Relaxed structures: ScCu3S3

In ScCu3S3, every Sc atom was replaced by In, La or Bi. Each began in the structure of ScCu3S3, and the atoms and the lattice relaxed within its symmetry.

ScCu3S3 (R-3), relaxed in PBEsol (VASP):
{"group": "R-3", "cell": {"a": 6.474, "c": 18.175}, "sites": [["Cu", "18f", 0.0006, 0.3396, 0.8766], ["S", "18f", 0.0001, 0.3342, 0.4126], ["Sc", "6c", 0, 0, 0.3335]]}
